Relaxed structures: AlNbAs2Cl2

In AlNbAs2Cl2, every As atom was replaced by P, Sb or Bi. Each began in the structure of AlNbAs2Cl2, and the atoms and the lattice relaxed within its symmetry.

AlNbAs2Cl2 (P2/m), unstable to distortion according to a learned potential, relaxed in PBE+D3(BJ) (VASP):
{"group": "P2/m", "cell": {"a": 6.08, "b": 3.011, "c": 6.649, "beta": 97.8}, "sites": [["Al", "1a", 0, 0, 0], ["As", "2n", 0.2726, 0.5, 0.844], ["Cl", "2m", 0.2589, 0, 0.3434], ["Nb", "1f", 0, 0.5, 0.5]]}

AlNbAs2Cl2 (P2/m), unstable to distortion according to a learned potential, relaxed in r2SCAN+rVV10 (VASP):
{"group": "P2/m", "cell": {"a": 6.243, "b": 3.025, "c": 6.697, "beta": 96.68}, "sites": [["Al", "1a", 0, 0, 0], ["As", "2n", 0.26, 0.5, 0.8388], ["Cl", "2m", 0.255, 0, 0.3427], ["Nb", "1f", 0, 0.5, 0.5]]}

AlNbAs2Cl2 (P2/m), unstable to distortion according to a learned potential, relaxed in rev-vdW-DF2 (CP2K):
{"group": "P2/m", "cell": {"a": 6.178, "b": 3.065, "c": 6.756, "beta": 97.23}, "sites": [["Al", "1a", 0, 0, 0], ["As", "2n", 0.2667, 0.5, 0.8409], ["Cl", "2m", 0.2581, 0, 0.3452], ["Nb", "1f", 0, 0.5, 0.5]]}

AlNbP2Cl2 (P2/m), unstable to distortion according to a learned potential, relaxed in PBE+D3(BJ) (VASP):
{"group": "P2/m", "cell": {"a": 5.967, "b": 2.976, "c": 6.471, "beta": 97.19}, "sites": [["Al", "1a", 0, 0, 0], ["Cl", "2m", 0.2695, 0, 0.3432], ["Nb", "1f", 0, 0.5, 0.5], ["P", "2n", 0.2554, 0.5, 0.8424]]}

AlNbP2Cl2 (P2/m), unstable to distortion according to a learned potential, relaxed in rev-vdW-DF2 (CP2K):
{"group": "P2/m", "cell": {"a": 6.057, "b": 3.038, "c": 6.562, "beta": 96.25}, "sites": [["Al", "1a", 0, 0, 0], ["Cl", "2m", 0.269, 0, 0.3443], ["Nb", "1f", 0, 0.5, 0.5], ["P", "2n", 0.2484, 0.5, 0.8384]]}

AlNbSb2Cl2 (P2/m), unstable to distortion according to a learned potential, relaxed in rev-vdW-DF2 (CP2K):
{"group": "P2/m", "cell": {"a": 6.581, "b": 3.173, "c": 7.109, "beta": 94.15}, "sites": [["Al", "1a", 0, 0, 0], ["Cl", "2m", 0.2234, 0, 0.3259], ["Nb", "1f", 0, 0.5, 0.5], ["Sb", "2n", 0.2899, 0.5, 0.8212]]}

AlNbBi2Cl2 (P2/m), unstable to distortion according to a learned potential, relaxed in r2SCAN+rVV10 (VASP):
{"group": "P2/m", "cell": {"a": 6.725, "b": 3.162, "c": 7.126, "beta": 92.35}, "sites": [["Al", "1a", 0, 0, 0], ["Bi", "2n", 0.2986, 0.5, 0.8137], ["Cl", "2m", 0.2098, 0, 0.3123], ["Nb", "1f", 0, 0.5, 0.5]]}

AlNbBi2Cl2 (P2/m), unstable to distortion according to a learned potential, relaxed in rev-vdW-DF2 (CP2K):
{"group": "P2/m", "cell": {"a": 6.712, "b": 3.226, "c": 7.237, "beta": 92.44}, "sites": [["Al", "1a", 0, 0, 0], ["Bi", "2n", 0.3039, 0.5, 0.81], ["Cl", "2m", 0.21, 0, 0.3169], ["Nb", "1f", 0, 0.5, 0.5]]}

AlNbSb2Cl2 (P2/m), held on the lattice of AlNbAs2Cl2, relaxed in PBE+D3(BJ) (VASP):
{"group": "P2/m", "cell": {"a": 6.08, "b": 3.011, "c": 6.649, "beta": 97.8}, "sites": [["Al", "1a", 0, 0, 0], ["Cl", "2m", 0.2436, 0, 0.328], ["Nb", "1f", 0, 0.5, 0.5], ["Sb", "2n", 0.3115, 0.5, 0.8316]]}

AlNbSb2Cl2 (P2/m), held on the lattice of AlNbAs2Cl2, relaxed in rev-vdW-DF2 (CP2K):
{"group": "P2/m", "cell": {"a": 6.177, "b": 3.065, "c": 6.758, "beta": 97.23}, "sites": [["Al", "1a", 0, 0, 0], ["Cl", "2m", 0.2404, 0, 0.3276], ["Nb", "1f", 0, 0.5, 0.5], ["Sb", "2n", 0.3083, 0.5, 0.8296]]}
